Crystal record: CaV4O9 (P4/n)

The starting structure is Materials Project mp-18866.

VASP relaxed the atoms and the lattice in PBE+U, with PBE PAW potentials (O, Ca_pv, V_pv), a 520 eV cutoff, Gaussian smearing of 0.05 eV, U = 3.25 eV on V d and 3×3×5 k-points along the computed cell's own vectors. r2SCAN was run once at that geometry, with no U, from the same starting spins. The spins are collinear and spin–orbit coupling is left out, so no moment has an orbital part. An atom's moment is the part within a sphere round it, so the atoms' moments needn't add up to the cell's. In a test, such moments on V to Ni lay typically 0.2 to 0.4 μB from measured ordered moments. In a test, a search of spin orders like the one below ended with antiparallel spins for three in four known antiferromagnets, and with parallel ones for seven in eight ferromagnets.

Computing times, on virtual CPUs of a shared server
Method | k-points | Work | Runs | Total CPU time
PBE+U (VASP) | 3×3×5 | 1 cell of 28 atoms, relaxed | 4 | 2.4 h
r2SCAN (VASP) | 3×3×5 | 1 cell of 28 atoms, fixed geometry | 1 | 59 min
A total includes any relaxation, mostly from another method's geometry, and further runs for band edges, spin states, other properties or references, whose cells and meshes can differ.

The PBE+U formation energy is against the pure elements, each relaxed by the same method but with no U on V. It includes the fitted corrections of Wang et al. (2021) that the Materials Project uses: −0.687 eV for each O and −1.700 eV for each V. In a test on known compounds, such values lay typically 0.05 eV per atom from measured enthalpies, and over 0.18 in one case of ten. It doesn't show whether the crystal is stable against other compounds.

Net spin moment of the 28-atom cell: PBE+U gives 8.00 μB, r2SCAN gives 7.99 μB
Formation energy: PBE+U gives −2.644 eV/atom
Volume: PBE+U gives 13.17 Å³ per atom

In PBE+U the state given has parallel spins, and a gap at the computed k-points. Its spins started with sizes of 3 μB on V. The crystal was first relaxed from a start with parallel spins, and two other patterns of signs were then tried at that geometry. The first state is the one given. The nearest other had antiparallel spins that cancel, and lay within 1 meV per atom of V of it, above or below. So small a difference leaves the true order open. The relaxation kept the symmetry of the atoms and their starting spins. Any distortions of under 0.02 Å were then averaged out.

The crystal is tetragonal, P4/n (No. 85, origin choice 1), with a = 8.427 Å, c = 5.191 Å. These and the sites are of the conventional cell, and the computed one has 28 atoms.

Element | Site | Position | Spin moment in PBE+U (μB) | Spin moment in r2SCAN (μB)
O | 2b | 0, 0, 1/2 | −0.01 | 0.00
O | 8g | 0.2547, 0.0697, 0.0639 | −0.10 | −0.11
O | 8g | 0.1069, 0.2932, 0.4604 | 0.00 | 0.01
Ca | 2c | 0, 1/2, 0.1579 | 0.00 | 0.00
V | 8g | 0.2150, 0.0905, 0.3735 | 1.07 | 1.05

The measured lattice constant a is 8.333 Å (Bouloux and Galy, 1973), while PBE+U gives 8.427 Å. The measured lattice constant c is 5.008 Å (Bouloux and Galy, 1973), while PBE+U gives 5.191 Å.